Relaxed structures: Sc2ZrO

Films of Sc2ZrO with (10-10) faces were cut to different thicknesses. Each has the bulk's composition, and bare surfaces. Indices refer to the conventional cell of the ordered crystal (P63/mmc). The in-plane lattice was held at the bulk's, and all atoms relaxed.

Sc2ZrO (P63/mmc), relaxed in r2SCAN:
{"group": "P6_3/mmc", "cell": {"a": 3.188, "c": 15.812}, "sites": [["O", "2a", 0, 0, 0], ["Sc", "4f", "1/3", "2/3", 0.5815], ["Zr", "2c", "1/3", "2/3", 0.25]]}

Sc2ZrO (P63/mmc), relaxed in r2SCAN+D3(BJ):
{"group": "P6_3/mmc", "cell": {"a": 3.17, "c": 15.722}, "sites": [["O", "2a", 0, 0, 0], ["Sc", "4f", "1/3", "2/3", 0.5818], ["Zr", "2c", "1/3", "2/3", 0.25]]}

The (10-10) surface of Sc2ZrO (P63/mmc), 5.4 Å film, relaxed in r2SCAN:
16
Lattice="3.1879 0 0 0 15.8132 0 0 0 17.5413" pbc="T T F"
Zr 0 3.953 5.772
Sc 0 9.861 7.223
Sc 0 13.859 7.223
O 1.594 8.448 7.485
O 1.594 15.272 7.485
Sc 0 1.074 7.807
Sc 0 6.832 7.807
Zr 1.594 3.953 8.117
Zr 0 11.86 9.424
Sc 1.594 8.981 9.734
Sc 1.594 14.739 9.734
O 0 0.541 10.057
O 0 7.365 10.057
Sc 1.594 1.955 10.318
Sc 1.594 5.952 10.318
Zr 1.594 11.86 11.769

The (10-10) surface of Sc2ZrO (P63/mmc), 5.4 Å film, relaxed in PBEsol:
16
Lattice="3.1461 0 0 0 15.6835 0 0 0 17.5413" pbc="T T F"
Zr 0 3.921 5.912
Sc 0 9.729 7.173
Sc 0 13.796 7.173
O 1.573 8.339 7.442
O 1.573 15.186 7.442
Sc 0 1.063 7.847
Sc 0 6.779 7.847
Zr 1.573 3.921 8.24
Zr 0 11.763 9.301
Sc 1.573 8.905 9.694
Sc 1.573 14.621 9.694
O 0 0.497 10.099
O 0 7.344 10.099
Sc 1.573 1.887 10.368
Sc 1.573 5.954 10.368
Zr 1.573 11.763 11.629

The (10-10) surface of Sc2ZrO (P63/mmc), 5.4 Å film, relaxed in r2SCAN+D3(BJ):
16
Lattice="3.17 0 0 0 15.7215 0 0 0 17.5413" pbc="T T F"
Zr 0 3.93 5.76
Sc 0 9.824 7.228
Sc 0 13.758 7.228
O 1.585 8.403 7.486
O 1.585 15.18 7.486
Sc 0 1.064 7.8
Sc 0 6.796 7.8
Zr 1.585 3.93 8.105
Zr 0 11.791 9.436
Sc 1.585 8.925 9.742
Sc 1.585 14.657 9.742
O 0 0.542 10.055
O 0 7.319 10.055
Sc 1.585 1.963 10.313
Sc 1.585 5.897 10.313
Zr 1.585 11.791 11.781

The (10-10) surface of Sc2ZrO (P63/mmc), 8.2 Å film, relaxed in r2SCAN:
24
Lattice="3.1879 0 0 0 15.8132 0 0 0 20.266" pbc="T T F"
Zr 0 3.953 6.477
Sc 0 9.546 6.786
Sc 0 14.174 6.786
O 1.594 8.237 7.351
O 1.594 15.483 7.351
Sc 0 1.102 8.098
Sc 0 6.805 8.098
Zr 0 11.86 8.67
Zr 1.594 3.953 8.869
Sc 1.594 9.256 9.403
Sc 1.594 14.464 9.403
O 0 0 10.133
O 0 7.907 10.133
Sc 1.594 1.349 10.863
Sc 1.594 6.557 10.863
Zr 1.594 11.86 11.397
Zr 0 3.953 11.596
Sc 0 9.008 12.168
Sc 0 14.712 12.168
O 1.594 0.33 12.915
O 1.594 7.577 12.915
Sc 0 1.64 13.48
Sc 0 6.267 13.48
Zr 0 11.86 13.789

The (10-10) surface of Sc2ZrO (P63/mmc), 8.2 Å film, relaxed in PBEsol:
24
Lattice="3.1461 0 0 0 15.6835 0 0 0 20.266" pbc="T T F"
Zr 0 3.921 6.616
Sc 0 9.486 6.792
Sc 0 14.039 6.792
O 1.573 8.164 7.342
O 1.573 15.361 7.342
Sc 0 1.047 8.104
Sc 0 6.795 8.104
Zr 0 11.763 8.683
Zr 1.573 3.921 8.957
Sc 1.573 9.168 9.395
Sc 1.573 14.358 9.395
O 0 0 10.133
O 0 7.842 10.133
Sc 1.573 1.326 10.871
Sc 1.573 6.516 10.871
Zr 1.573 11.763 11.309
Zr 0 3.921 11.583
Sc 0 8.889 12.162
Sc 0 14.636 12.162
O 1.573 0.323 12.924
O 1.573 7.519 12.924
Sc 0 1.645 13.474
Sc 0 6.197 13.474
Zr 0 11.763 13.65

The (10-10) surface of Sc2ZrO (P63/mmc), 8.2 Å film, relaxed in r2SCAN+D3(BJ):
24
Lattice="3.17 0 0 0 15.7215 0 0 0 20.266" pbc="T T F"
Zr 0 3.93 6.481
Sc 0 9.503 6.787
Sc 0 14.079 6.787
O 1.585 8.189 7.353
O 1.585 15.393 7.353
Sc 0 1.096 8.098
Sc 0 6.765 8.098
Zr 0 11.791 8.676
Zr 1.585 3.93 8.871
Sc 1.585 9.207 9.405
Sc 1.585 14.375 9.405
O 0 0 10.133
O 0 7.861 10.133
Sc 1.585 1.346 10.861
Sc 1.585 6.515 10.861
Zr 1.585 11.791 11.395
Zr 0 3.93 11.59
Sc 0 8.956 12.168
Sc 0 14.626 12.168
O 1.585 0.328 12.913
O 1.585 7.532 12.913
Sc 0 1.643 13.479
Sc 0 6.218 13.479
Zr 0 11.791 13.785

The (10-10) surface of Sc2ZrO (P63/mmc), 10.9 Å film, relaxed in r2SCAN:
32
Lattice="3.1879 0 0 0 15.8132 0 0 0 22.9908" pbc="T T F"
Zr 0 3.953 6.612
Sc 0 9.431 6.69
Sc 0 14.289 6.69
O 1.594 8.154 7.328
O 1.594 15.566 7.328
Sc 0 1.138 8.15
Sc 0 6.769 8.15
Zr 0 11.86 8.471
Zr 1.594 3.953 9.016
Sc 1.594 9.274 9.296
Sc 1.594 14.446 9.296
O 0 7.924 10.118
O 0 15.796 10.118
Sc 1.594 1.27 10.939
Sc 1.594 6.637 10.939
Zr 1.594 11.86 11.139
Zr 0 3.953 11.852
Sc 0 9.176 12.052
Sc 0 14.544 12.052
O 1.594 0.018 12.873
O 1.594 7.889 12.873
Sc 0 1.367 13.695
Sc 0 6.539 13.695
Zr 0 11.86 13.975
Zr 1.594 3.953 14.52
Sc 1.594 9.044 14.84
Sc 1.594 14.675 14.84
O 0 0.248 15.663
O 0 7.659 15.663
Sc 1.594 1.524 16.301
Sc 1.594 6.382 16.301
Zr 1.594 11.86 16.379

The (10-10) surface of Sc2ZrO (P63/mmc), 10.9 Å film, relaxed in PBEsol:
32
Lattice="3.1461 0 0 0 15.6835 0 0 0 22.9908" pbc="T T F"
Sc 0 9.362 6.712
Sc 0 14.163 6.712
Zr 0 3.921 6.782
O 1.573 8.075 7.332
O 1.573 15.451 7.332
Sc 0 1.095 8.164
Sc 0 6.746 8.164
Zr 0 11.763 8.503
Zr 1.573 3.921 9.148
Sc 1.573 9.182 9.307
Sc 1.573 14.343 9.307
O 0 7.859 10.125
O 0 15.667 10.125
Sc 1.573 1.243 10.956
Sc 1.573 6.599 10.956
Zr 1.573 11.763 11.114
Zr 0 3.921 11.877
Sc 0 9.085 12.034
Sc 0 14.441 12.034
O 1.573 0.017 12.865
O 1.573 7.825 12.865
Sc 0 1.34 13.684
Sc 0 6.502 13.684
Zr 0 11.763 13.842
Zr 1.573 3.921 14.488
Sc 1.573 8.937 14.827
Sc 1.573 14.588 14.827
O 0 0.233 15.659
O 0 7.609 15.659
Zr 1.573 11.763 16.208
Sc 1.573 1.52 16.278
Sc 1.573 6.321 16.278

The (10-10) surface of Sc2ZrO (P63/mmc), 10.9 Å film, relaxed in r2SCAN+D3(BJ):
32
Lattice="3.17 0 0 0 15.7215 0 0 0 22.9908" pbc="T T F"
Zr 0 3.93 6.634
Sc 0 9.374 6.694
Sc 0 14.208 6.694
O 1.585 8.097 7.337
O 1.585 15.485 7.337
Sc 0 1.137 8.162
Sc 0 6.723 8.162
Zr 0 11.791 8.465
Zr 1.585 3.93 9.039
Sc 1.585 9.222 9.301
Sc 1.585 14.36 9.301
O 0 7.878 10.122
O 0 15.705 10.122
Sc 1.585 1.268 10.945
Sc 1.585 6.593 10.945
Zr 1.585 11.791 11.13
Zr 0 3.93 11.861
Sc 0 9.128 12.046
Sc 0 14.454 12.046
O 1.585 0.017 12.869
O 1.585 7.844 12.869
Sc 0 1.361 13.69
Sc 0 6.5 13.69
Zr 0 11.791 13.952
Zr 1.585 3.93 14.525
Sc 1.585 8.998 14.829
Sc 1.585 14.584 14.829
O 0 0.236 15.654
O 0 7.624 15.654
Sc 1.585 1.513 16.297
Sc 1.585 6.347 16.297
Zr 1.585 11.791 16.357

The (10-10) surface of Sc2ZrO (P63/mmc), 13.6 Å film, relaxed in r2SCAN:
40
Lattice="3.1879 0 0 0 15.8132 0 0 0 25.7156" pbc="T T F"
Zr 0 3.953 6.639
Sc 0 9.383 6.653
Sc 0 14.336 6.653
O 1.594 8.122 7.312
O 1.594 15.598 7.312
Sc 0 1.158 8.159
Sc 0 6.749 8.159
Zr 0 11.86 8.394
Zr 1.594 3.953 9.052
Sc 1.594 9.271 9.257
Sc 1.594 14.449 9.257
O 0 7.927 10.105
O 0 15.793 10.105
Sc 1.594 1.264 10.952
Sc 1.594 6.643 10.952
Zr 1.594 11.86 11.111
Zr 0 3.953 11.862
Sc 0 9.2 11.978
Sc 0 14.519 11.978
O 1.594 0 12.858
O 1.594 7.907 12.858
Sc 0 1.294 13.738
Sc 0 6.613 13.738
Zr 0 11.86 13.854
Zr 1.594 3.953 14.604
Sc 1.594 9.171 14.764
Sc 1.594 14.549 14.764
O 0 0.02 15.61
O 0 7.887 15.61
Sc 1.594 1.364 16.459
Sc 1.594 6.542 16.459
Zr 1.594 11.86 16.664
Zr 0 3.953 17.322
Sc 0 9.064 17.557
Sc 0 14.655 17.557
O 1.594 0.215 18.403
O 1.594 7.691 18.403
Sc 0 1.477 19.063
Sc 0 6.43 19.063
Zr 0 11.86 19.076

The (10-10) surface of Sc2ZrO (P63/mmc), 13.6 Å film, relaxed in PBEsol:
40
Lattice="3.1461 0 0 0 15.6835 0 0 0 25.7156" pbc="T T F"
Sc 0 9.353 6.702
Sc 0 14.172 6.702
Zr 0 3.921 6.821
O 1.573 8.065 7.319
O 1.573 15.46 7.319
Sc 0 1.101 8.167
Sc 0 6.741 8.167
Zr 0 11.763 8.496
Zr 1.573 3.921 9.195
Sc 1.573 9.176 9.287
Sc 1.573 14.349 9.287
O 0 7.855 10.125
O 0 15.67 10.125
Sc 1.573 1.243 10.971
Sc 1.573 6.599 10.971
Zr 1.573 11.763 11.145
Zr 0 3.921 11.92
Sc 0 9.104 11.981
Sc 0 14.421 11.981
O 1.573 0 12.858
O 1.573 7.842 12.858
Sc 0 1.262 13.735
Sc 0 6.579 13.735
Zr 0 11.763 13.796
Zr 1.573 3.921 14.571
Sc 1.573 9.085 14.745
Sc 1.573 14.44 14.745
O 0 0.014 15.591
O 0 7.828 15.591
Sc 1.573 1.334 16.428
Sc 1.573 6.508 16.428
Zr 1.573 11.763 16.52
Zr 0 3.921 17.219
Sc 0 8.942 17.548
Sc 0 14.583 17.548
O 1.573 0.223 18.396
O 1.573 7.619 18.396
Zr 0 11.763 18.895
Sc 0 1.511 19.014
Sc 0 6.33 19.014

The (10-10) surface of Sc2ZrO (P63/mmc), 13.6 Å film, relaxed in r2SCAN+D3(BJ):
40
Lattice="3.17 0 0 0 15.7215 0 0 0 25.7156" pbc="T T F"
Zr 0 3.93 6.66
Sc 0 9.338 6.666
Sc 0 14.244 6.666
O 1.585 8.072 7.327
O 1.585 15.51 7.327
Sc 0 1.153 8.173
Sc 0 6.707 8.173
Zr 0 11.791 8.408
Zr 1.585 3.93 9.074
Sc 1.585 9.219 9.271
Sc 1.585 14.363 9.271
O 0 7.88 10.115
O 0 15.702 10.115
Sc 1.585 1.263 10.961
Sc 1.585 6.598 10.961
Zr 1.585 11.791 11.119
Zr 0 3.93 11.872
Sc 0 9.151 11.981
Sc 0 14.432 11.981
O 1.585 0 12.858
O 1.585 7.861 12.858
Sc 0 1.29 13.735
Sc 0 6.571 13.735
Zr 0 11.791 13.844
Zr 1.585 3.93 14.597
Sc 1.585 9.123 14.754
Sc 1.585 14.459 14.754
O 0 0.019 15.6
O 0 7.842 15.6
Sc 1.585 1.358 16.445
Sc 1.585 6.502 16.445
Zr 1.585 11.791 16.642
Zr 0 3.93 17.307
Sc 0 9.014 17.543
Sc 0 14.568 17.543
O 1.585 0.212 18.389
O 1.585 7.649 18.389
Sc 0 1.478 19.049
Sc 0 6.383 19.049
Zr 0 11.791 19.055
